Relaxed structures: SnGe2C

In SnGe2C, every Sn atom was replaced by Si or Pb. Each began in the structure of SnGe2C, and the atoms and the lattice relaxed within its symmetry.

SnGe2C (R3m), relaxed in AM05 (VASP):
{"group": "R3m", "cell": {"a": 3.784, "c": 18.837}, "sites": [["C", "3a", 0, 0, 0.9947], ["Ge", "3a", 0, 0, 0.5038], ["Ge", "3a", 0, 0, 0.888], ["Sn", "3a", 0, 0, 0.3635]]}

SnGe2C (R3m), relaxed in rev-vdW-DF2 (CP2K):
{"group": "R3m", "cell": {"a": 3.844, "c": 19.065}, "sites": [["C", "3a", 0, 0, 0.0062], ["Ge", "3a", 0, 0, 0.1125], ["Ge", "3a", 0, 0, 0.4954], ["Sn", "3a", 0, 0, 0.636]]}

SiGe2C (R3m), unstable to distortion according to a learned potential, relaxed in PBEsol (GPAW) (doubtful):
{"group": "R3m", "cell": {"a": 3.36, "c": 18.891}, "sites": [["C", "3a", 0, 0, 0.0029], ["Ge", "3a", 0, 0, 0.4896], ["Ge", "3a", 0, 0, 0.895], ["Si", "3a", 0, 0, 0.3625]]}

SiGe2C (R3m), unstable to distortion according to a learned potential, relaxed in rev-vdW-DF2 (CP2K):
{"group": "R3m", "cell": {"a": 3.42, "c": 18.977}, "sites": [["C", "3a", 0, 0, 0.0029], ["Ge", "3a", 0, 0, 0.4904], ["Ge", "3a", 0, 0, 0.8936], ["Si", "3a", 0, 0, 0.3631]]}

PbGe2C (R3m), relaxed in AM05 (VASP):
{"group": "R3m", "cell": {"a": 3.893, "c": 19.229}, "sites": [["C", "3a", 0, 0, 0.9911], ["Ge", "3a", 0, 0, 0.5068], ["Ge", "3a", 0, 0, 0.8879], ["Pb", "3a", 0, 0, 0.3642]]}

PbGe2C (R3m), relaxed in rev-vdW-DF2 (CP2K):
{"group": "R3m", "cell": {"a": 3.953, "c": 19.505}, "sites": [["C", "3a", 0, 0, 0.9905], ["Ge", "3a", 0, 0, 0.5073], ["Ge", "3a", 0, 0, 0.8878], ["Pb", "3a", 0, 0, 0.3644]]}

PbGe2C (R3m), held on the lattice of SnGe2C, relaxed in PBEsol (GPAW):
{"group": "R3m", "cell": {"a": 3.772, "c": 18.786}, "sites": [["C", "3a", 0, 0, 0.9922], ["Ge", "3a", 0, 0, 0.5055], ["Ge", "3a", 0, 0, 0.8877], ["Pb", "3a", 0, 0, 0.3646]]}

PbGe2C (R3m), held on the lattice of SnGe2C, relaxed in AM05 (VASP):
{"group": "R3m", "cell": {"a": 3.784, "c": 18.841}, "sites": [["C", "3a", 0, 0, 0.0083], ["Ge", "3a", 0, 0, 0.1124], ["Ge", "3a", 0, 0, 0.4941], ["Pb", "3a", 0, 0, 0.6352]]}

PbGe2C (R3m), held on the lattice of SnGe2C, relaxed in rev-vdW-DF2 (CP2K):
{"group": "R3m", "cell": {"a": 3.844, "c": 19.066}, "sites": [["C", "3a", 0, 0, 0.9911], ["Ge", "3a", 0, 0, 0.5066], ["Ge", "3a", 0, 0, 0.8873], ["Pb", "3a", 0, 0, 0.365]]}
